Relaxed structures: MoNi2

In MoNi2, every Ni atom was replaced by Ir, Pt or Au. Each began in the structure of MoNi2, and the atoms and the lattice relaxed within its symmetry.

MoIr2 (P6/mmm), relaxed in r2SCAN (VASP):
{"group": "P6/mmm", "cell": {"a": 4.353, "c": 2.725}, "sites": [["Ir", "2d", "1/3", "2/3", 0.5], ["Mo", "1a", 0, 0, 0]]}

MoIr2 (P6/mmm), relaxed in PBEsol (VASP):
{"group": "P6/mmm", "cell": {"a": 4.331, "c": 2.708}, "sites": [["Ir", "2d", "1/3", "2/3", 0.5], ["Mo", "1a", 0, 0, 0]]}

MoPt2 (P6/mmm), relaxed in r2SCAN (VASP):
{"group": "P6/mmm", "cell": {"a": 4.465, "c": 2.671}, "sites": [["Mo", "1a", 0, 0, 0], ["Pt", "2d", "1/3", "2/3", 0.5]]}

MoPt2 (P6/mmm), relaxed in PBEsol (VASP):
{"group": "P6/mmm", "cell": {"a": 4.433, "c": 2.659}, "sites": [["Mo", "1a", 0, 0, 0], ["Pt", "2d", "1/3", "2/3", 0.5]]}

MoAu2 (P6/mmm), spin-polarized, unstable to distortion according to a learned potential, relaxed in PBEsol (VASP):
{"group": "P6/mmm", "cell": {"a": 4.597, "c": 2.676}, "sites": [["Au", "2d", "1/3", "2/3", 0.5], ["Mo", "1a", 0, 0, 0]]}

MoIr2 (P6/mmm), held on the lattice of MoNi2, relaxed in r2SCAN (VASP):
{"group": "P6/mmm", "cell": {"a": 4.069, "c": 2.513}, "sites": [["Ir", "2d", "1/3", "2/3", 0.5], ["Mo", "1a", 0, 0, 0]]}

MoIr2 (P6/mmm), held on the lattice of MoNi2, relaxed in PBEsol (VASP):
{"group": "P6/mmm", "cell": {"a": 4.047, "c": 2.508}, "sites": [["Ir", "2d", "1/3", "2/3", 0.5], ["Mo", "1a", 0, 0, 0]]}
